Relaxed structures: TiAl3

One point defect at a time was put into TiAl3: Ti-on-Al antisite; Al-on-Ti antisite. The perfect cell has 48 atoms. Its lattice was held, and the atoms relaxed.

A neutral Ti-on-Al antisite in TiAl3 (P63/mmc), 48-atom cell, relaxed in r2SCAN:
{"group": "Amm2", "cell": {"a": 9.422, "b": 16.596, "c": 9.582}, "sites": [["Al", "2b", 0.5, 0, 0.8272], ["Al", "4c", 0.2486, 0, 0.5], ["Al", "4d", 0, 0.0809, 0.5898], ["Al", "4d", 0, 0.0826, 0.0831], ["Al", "4d", 0, 0.1652, 0.3325], ["Al", "4d", 0, 0.2491, 0.0827], ["Al", "4e", 0.5, 0.083, 0.5822], ["Al", "4e", 0.5, 0.0849, 0.0854], ["Al", "4e", 0.5, 0.1675, 0.3326], ["Al", "4e", 0.5, 0.25, 0.0832], ["Al", "8f", 0.2446, 0.0828, 0.7497], ["Al", "8f", 0.2497, 0.0832, 0.2503], ["Al", "8f", 0.2501, 0.1661, 0.9995], ["Al", "8f", 0.2512, 0.2496, 0.2484], ["Ti", "2a", 0, 0, 0.3375], ["Ti", "2a", 0, 0, 0.8441], ["Ti", "2b", 0.5, 0, 0.333], ["Ti", "4c", 0.2565, 0, 0.0002], ["Ti", "4d", 0, 0.1719, 0.8314], ["Ti", "4e", 0.5, 0.1646, 0.833], ["Ti", "8f", 0.2491, 0.1673, 0.4986]]}

A neutral Ti-on-Al antisite in TiAl3 (P63/mmc), 48-atom cell, relaxed in PBEsol:
{"group": "Amm2", "cell": {"a": 9.363, "b": 16.596, "c": 9.582}, "sites": [["Al", "2a", 0, 0, 0.4942], ["Al", "4c", 0.2513, 0, 0.1665], ["Al", "4d", 0, 0.083, 0.2488], ["Al", "4d", 0, 0.0847, 0.7518], ["Al", "4d", 0, 0.1676, 0.9994], ["Al", "4d", 0, 0.2498, 0.2497], ["Al", "4e", 0.5, 0.0809, 0.2569], ["Al", "4e", 0.5, 0.0824, 0.7492], ["Al", "4e", 0.5, 0.1651, 0.9993], ["Al", "4e", 0.5, 0.2491, 0.7495], ["Al", "8f", 0.249, 0.2498, 0.9152], ["Al", "8f", 0.2499, 0.1663, 0.666], ["Al", "8f", 0.2504, 0.0831, 0.9168], ["Al", "8f", 0.2558, 0.0829, 0.4168], ["Ti", "2a", 0, 0, 0.9993], ["Ti", "2b", 0.5, 0, 0.0046], ["Ti", "2b", 0.5, 0, 0.5111], ["Ti", "4c", 0.2435, 0, 0.6666], ["Ti", "4d", 0, 0.1644, 0.4996], ["Ti", "4e", 0.5, 0.1719, 0.4983], ["Ti", "8f", 0.251, 0.1671, 0.1651]]}

A neutral Al-on-Ti antisite in TiAl3 (P63/mmc), 48-atom cell, relaxed in r2SCAN:
{"group": "P-62m", "cell": {"a": 9.582, "c": 9.422}, "sites": [["Al", "1b", 0, 0, 0.5], ["Al", "3f", 0, 0.502, 0], ["Al", "3g", 0, 0.5025, 0.5], ["Al", "6i", 0, 0.8323, 0.2519], ["Al", "6j", 0.1656, 0.3326, 0], ["Al", "6k", 0.1654, 0.3326, 0.5], ["Al", "12l", 0.1669, 0.6686, 0.2504], ["Ti", "1a", 0, 0, 0], ["Ti", "2c", "1/3", "2/3", 0], ["Ti", "2d", "1/3", "2/3", 0.5], ["Ti", "6i", 0, 0.3378, 0.2491]]}

A neutral Al-on-Ti antisite in TiAl3 (P63/mmc), 48-atom cell, relaxed in PBEsol:
{"group": "P-62m", "cell": {"a": 9.582, "c": 9.363}, "sites": [["Al", "1b", 0, 0, 0.5], ["Al", "3f", 0, 0.4982, 0], ["Al", "3g", 0, 0.4974, 0.5], ["Al", "6i", 0, 0.1676, 0.2511], ["Al", "6j", 0.1653, 0.8326, 0], ["Al", "6k", 0.1654, 0.8322, 0.5], ["Al", "12l", 0.1671, 0.4986, 0.2504], ["Ti", "1a", 0, 0, 0], ["Ti", "2c", "1/3", "2/3", 0], ["Ti", "2d", "1/3", "2/3", 0.5], ["Ti", "6i", 0, 0.6621, 0.2491]]}
